Computed properties of CoTi2Si2 (P4/mbm)

The starting structure is a calculated one from the Alexandria database (agm003018941).

How was it computed?
The geometry is from r2SCAN (our DFT code, 500 eV cutoff) under symmetry constraints. Single-point runs followed with the hybrid HSE06 (our DFT code). Values from PBEsol (our DFT code) and the machine-learned potential PET-OMat-S follow a separate relaxation.

Computing times, on virtual CPUs of a shared AMD EPYC server
Method | k-points | One run
r2SCAN (our DFT code) | 5×5×8 | 47 s on 1 CPU
r2SCAN (VASP) | 5×5×8 | not given
PBEsol (our DFT code) | 5×5×8 | 21 s on 1 CPU
MVS (VASP) | 5×5×8 | not given
r2SCAN (our DFT code, second run) | 5×5×8 | 29 s on 1 CPU
HSE06 (our DFT code) | 5×5×8 | 2.6 min on 4 CPUs
HSEsol (our DFT code) | 5×5×8 | 2.3 min on 4 CPUs
PET-OMat-S | n/a | under 1 s on 1 CPU
One run is the wall time to compute the 10-atom cell from scratch, at fixed geometry with those k-points, plus any analysis of its bands, orbitals and charges, which differs between methods.

The properties listed below are for a state with no moment on Co. HSE06 tends to make a metal's bands too wide and its moments too large, so a GGA is often nearer to measurement. The density of states is a broadened average over interpolated bands, and can be 20% or more from the value at the Fermi level itself.

Where are the atoms?
The crystal is tetragonal, P4/mbm (No. 127), with a = 5.897 Å, c = 3.909 Å. Its sites are Si 4h (0.143, 0.357, 1/2); Ti 4g (0.335, 0.165, 0); Co 2b (0, 0, 1/2).

What is known of its stability?
At 0 K, PBEsol finds no imaginary vibration at the zone centre.

What does the calculation predict?
Property | Method and value
Formation energy (eV/atom) | r2SCAN gives −0.736, PBEsol gives −0.830, PET-OMat-S gives −0.759
Volume per atom (Å³) | r2SCAN gives 13.59, PBEsol gives 13.43, PET-OMat-S gives 13.84
Bulk modulus (GPa) | PBEsol gives 180, PET-OMat-S gives 163
Density of states at E_F (states/eV per atom) | r2SCAN gives 0.46, HSE06 gives 0.29, PBEsol gives 0.51
Shear modulus (GPa) | PBEsol gives 121, PET-OMat-S gives 103
Debye temperature from elasticity (K) | PBEsol gives 669, PET-OMat-S gives 622
Highest phonon at Γ (cm⁻¹) | PBEsol gives 481, PET-OMat-S gives 465

It has no band gap in r2SCAN, and the states at the Fermi level are mainly Ti d and Co d. It has none in HSE06 or HSEsol either.